Relaxed structures: HfWCN

In HfWCN, every W atom was replaced by Cr, Nb or Mo. Each began in the structure of HfWCN, and the atoms and the lattice relaxed within its symmetry.

HfCrCN (R3m), spin-polarized, relaxed in PBE (GPAW):
{"group": "R3m", "cell": {"a": 3.162, "c": 14.79}, "sites": [["C", "3a", 0, 0, 0.9915], ["Cr", "3a", 0, 0, 0.2548], ["Hf", "3a", 0, 0, 0.7508], ["N", "3a", 0, 0, 0.503]]}

HfMoCN (R3m), unstable to distortion according to a learned potential, relaxed in PBE (GPAW):
{"group": "R3m", "cell": {"a": 3.166, "c": 15.512}, "sites": [["C", "3a", 0, 0, 0.9966], ["Hf", "3a", 0, 0, 0.7484], ["Mo", "3a", 0, 0, 0.2558], ["N", "3a", 0, 0, 0.4993]]}

HfCrCN (R3m), held on the lattice of HfWCN, spin-polarized, relaxed in PBE (GPAW):
{"group": "R3m", "cell": {"a": 3.168, "c": 15.499}, "sites": [["C", "3a", 0, 0, 0.0081], ["Cr", "3a", 0, 0, 0.7432], ["Hf", "3a", 0, 0, 0.2489], ["N", "3a", 0, 0, 0.4998]]}
